Relaxed structures: SnGeSi14

In SnGeSi14, one Si atom in 28 (site 5 of 5) was replaced by Ga or As. All runs used one cell of 32 atoms, in which the atoms and the lattice relaxed.

Ga substituting for Si (site 5 of 5) in SnGeSi14 (P-42m), 1 in 28, spin-polarized, relaxed in PBE (VASP):
{"group": "I-4m2", "cell": {"a": 7.831, "c": 22.47}, "sites": [["Ga", "2d", 0, 0.5, 0.75], ["Ge", "2a", 0, 0, 0], ["Ge", "2b", 0, 0, 0.5], ["Si", "2c", 0, 0.5, 0.25], ["Si", "4f", 0, 0.5, 0.5024], ["Si", "8i", 0, 0.249, 0.5629], ["Si", "8i", 0, 0.2543, 0.0604], ["Si", "8i", 0, 0.2615, 0.82], ["Si", "8i", 0, 0.2645, 0.3163], ["Si", "16j", 0.2472, 0.2519, 0.1221], ["Sn", "4e", 0, 0, 0.2496]]}

As substituting for Si (site 5 of 5) in SnGeSi14 (P-42m), 1 in 28, relaxed in PBE (VASP):
{"group": "I-4m2", "cell": {"a": 7.873, "c": 22.157}, "sites": [["As", "2d", 0, 0.5, 0.75], ["Ge", "2a", 0, 0, 0], ["Ge", "2b", 0, 0, 0.5], ["Si", "2c", 0, 0.5, 0.25], ["Si", "4f", 0, 0.5, 0], ["Si", "8i", 0, 0.2507, 0.0619], ["Si", "8i", 0, 0.2514, 0.5618], ["Si", "8i", 0, 0.2559, 0.8191], ["Si", "8i", 0, 0.2659, 0.317], ["Si", "16j", 0.2481, 0.2496, 0.3779], ["Sn", "4e", 0, 0, 0.2516]]}
